Relaxed structures: Zr5Ir3

In Zr5Ir3, one Zr atom in 20 (8-fold site) was replaced by Ti or Hf. All runs used one cell of 32 atoms, in which the atoms and the lattice relaxed.

Zr5Ir3 (P63/mcm), relaxed in r2SCAN+SOC:
{"group": "P6_3/mcm", "cell": {"a": 8.038, "c": 5.522}, "sites": [["Ir", "6g", 0, 0.3981, 0.25], ["Zr", "4d", "1/3", "2/3", 0], ["Zr", "6g", 0, 0.2432, 0.75]]}

Ti substituting for Zr (8-fold site) in Zr5Ir3 (P63/mcm), 1 in 20, relaxed in r2SCAN:
{"group": "P312", "cell": {"a": 8.029, "c": 10.958}, "sites": [["Ir", "6l", 0.001, 0.3983, 0.3743], ["Ir", "6l", 0.004, 0.4018, 0.8787], ["Ti", "1c", "1/3", "2/3", 0], ["Zr", "1d", "1/3", "2/3", 0.5], ["Zr", "1e", "2/3", "1/3", 0], ["Zr", "1f", "2/3", "1/3", 0.5], ["Zr", "2h", "1/3", "2/3", 0.2441], ["Zr", "2i", "2/3", "1/3", 0.2488], ["Zr", "6l", 0.0003, 0.2434, 0.6259], ["Zr", "6l", 0.003, 0.2459, 0.1236]]}

Ti substituting for Zr (8-fold site) in Zr5Ir3 (P63/mcm), 1 in 20, relaxed in PBEsol:
{"group": "P312", "cell": {"a": 7.982, "c": 10.808}, "sites": [["Ir", "6l", 0.0008, 0.3982, 0.3742], ["Ir", "6l", 0.0038, 0.4018, 0.8785], ["Ti", "1c", "1/3", "2/3", 0], ["Zr", "1d", "1/3", "2/3", 0.5], ["Zr", "1e", "2/3", "1/3", 0], ["Zr", "1f", "2/3", "1/3", 0.5], ["Zr", "2h", "1/3", "2/3", 0.2439], ["Zr", "2i", "2/3", "1/3", 0.2491], ["Zr", "6l", 0.0003, 0.2433, 0.6258], ["Zr", "6l", 0.0025, 0.2454, 0.1238]]}

Ti substituting for Zr (8-fold site) in Zr5Ir3 (P63/mcm), 1 in 20, relaxed in r2SCAN+SOC:
{"group": "P312", "cell": {"a": 8.025, "c": 10.972}, "sites": [["Ir", "6l", 0.001, 0.3989, 0.3744], ["Ir", "6l", 0.0042, 0.4025, 0.8788], ["Ti", "1c", "1/3", "2/3", 0], ["Zr", "1d", "1/3", "2/3", 0.5], ["Zr", "1e", "2/3", "1/3", 0], ["Zr", "1f", "2/3", "1/3", 0.5], ["Zr", "2h", "1/3", "2/3", 0.2443], ["Zr", "2i", "2/3", "1/3", 0.2487], ["Zr", "6l", 0.0003, 0.2434, 0.6259], ["Zr", "6l", 0.0029, 0.246, 0.1236]]}

Ti substituting for Zr (8-fold site) in Zr5Ir3 (P63/mcm), 1 in 20, relaxed in HSE06:
{"group": "P312", "cell": {"a": 7.986, "c": 10.984}, "sites": [["Ir", "6l", 0.0014, 0.4013, 0.3743], ["Ir", "6l", 0.0049, 0.4049, 0.8786], ["Ti", "1c", "1/3", "2/3", 0], ["Zr", "1d", "1/3", "2/3", 0.5], ["Zr", "1e", "2/3", "1/3", 0], ["Zr", "1f", "2/3", "1/3", 0.5], ["Zr", "2h", "1/3", "2/3", 0.2453], ["Zr", "2i", "2/3", "1/3", 0.2488], ["Zr", "6l", 0.0005, 0.2432, 0.626], ["Zr", "6l", 0.0039, 0.2465, 0.1234]]}

Hf substituting for Zr (8-fold site) in Zr5Ir3 (P63/mcm), 1 in 20, relaxed in r2SCAN:
{"group": "P312", "cell": {"a": 8.031, "c": 11.051}, "sites": [["Hf", "1c", "1/3", "2/3", 0], ["Ir", "6l", 0.0019, 0.3993, 0.8758], ["Ir", "6l", 0.3978, 0.0002, 0.3749], ["Zr", "1d", "1/3", "2/3", 0.5], ["Zr", "1e", "2/3", "1/3", 0], ["Zr", "1f", "2/3", "1/3", 0.5], ["Zr", "2h", "1/3", "2/3", 0.2509], ["Zr", "2i", "2/3", "1/3", 0.2496], ["Zr", "6l", 0.0013, 0.2443, 0.1246], ["Zr", "6l", 0.2428, 0.0003, 0.6252]]}

Hf substituting for Zr (8-fold site) in Zr5Ir3 (P63/mcm), 1 in 20, relaxed in PBEsol:
{"group": "P312", "cell": {"a": 7.988, "c": 10.887}, "sites": [["Hf", "1c", "1/3", "2/3", 0], ["Ir", "6l", 0.0015, 0.399, 0.8756], ["Ir", "6l", 0.3977, 0.0004, 0.3749], ["Zr", "1d", "1/3", "2/3", 0.5], ["Zr", "1e", "2/3", "1/3", 0], ["Zr", "1f", "2/3", "1/3", 0.5], ["Zr", "2h", "1/3", "2/3", 0.2512], ["Zr", "2i", "2/3", "1/3", 0.2496], ["Zr", "6l", 0.0009, 0.2439, 0.1247], ["Zr", "6l", 0.2427, 0.0002, 0.6251]]}

Hf substituting for Zr (8-fold site) in Zr5Ir3 (P63/mcm), 1 in 20, relaxed in r2SCAN+SOC:
{"group": "P312", "cell": {"a": 8.027, "c": 11.066}, "sites": [["Hf", "1c", "1/3", "2/3", 0], ["Ir", "6l", 0.0019, 0.4, 0.8759], ["Ir", "6l", 0.3984, 0.0001, 0.3749], ["Zr", "1d", "1/3", "2/3", 0.5], ["Zr", "1e", "2/3", "1/3", 0], ["Zr", "1f", "2/3", "1/3", 0.5], ["Zr", "2h", "1/3", "2/3", 0.2508], ["Zr", "2i", "2/3", "1/3", 0.2496], ["Zr", "6l", 0.0014, 0.2445, 0.1246], ["Zr", "6l", 0.243, 0.0003, 0.6252]]}

Hf substituting for Zr (8-fold site) in Zr5Ir3 (P63/mcm), 1 in 20, relaxed in HSE06:
{"group": "P312", "cell": {"a": 7.99, "c": 11.085}, "sites": [["Hf", "1c", "1/3", "2/3", 0], ["Ir", "6l", 0, 0.4007, 0.3749], ["Ir", "6l", 0.0014, 0.4017, 0.8753], ["Zr", "1d", "1/3", "2/3", 0.5], ["Zr", "1e", "2/3", "1/3", 0], ["Zr", "1f", "2/3", "1/3", 0.5], ["Zr", "2h", "1/3", "2/3", 0.2506], ["Zr", "2i", "2/3", "1/3", 0.2497], ["Zr", "6l", 0.0013, 0.2442, 0.1246], ["Zr", "6l", 0.2428, 0.0001, 0.6252]]}
